Relaxed structures: PbPSe3

In PbPSe3, every Se atom was replaced by S or Te. Each began in the structure of PbPSe3, and the atoms and the lattice relaxed within its symmetry.

PbPS3 (P21/c), relaxed in PBEsol (VASP):
{"group": "P2_1/c", "cell": {"a": 6.616, "b": 7.429, "c": 11.221, "beta": 124.43}, "sites": [["P", "4e", 0.3703, 0.11, 0.4335], ["Pb", "4e", 0.2861, 0.6175, 0.2492], ["S", "4e", 0.1304, 0.0037, 0.2355], ["S", "4e", 0.2184, 0.1941, 0.5387], ["S", "4e", 0.4036, 0.6963, 0.5572]]}

PbPS3 (P21/c), held on the lattice of PbPSe3, relaxed in PBEsol (VASP):
{"group": "P2_1/c", "cell": {"a": 6.935, "b": 7.606, "c": 11.67, "beta": 124.6}, "sites": [["P", "4e", 0.3731, 0.1088, 0.437], ["Pb", "4e", 0.2984, 0.6338, 0.2706], ["S", "4e", 0.1368, 0.0051, 0.246], ["S", "4e", 0.24, 0.1914, 0.5438], ["S", "4e", 0.4151, 0.7007, 0.5598]]}
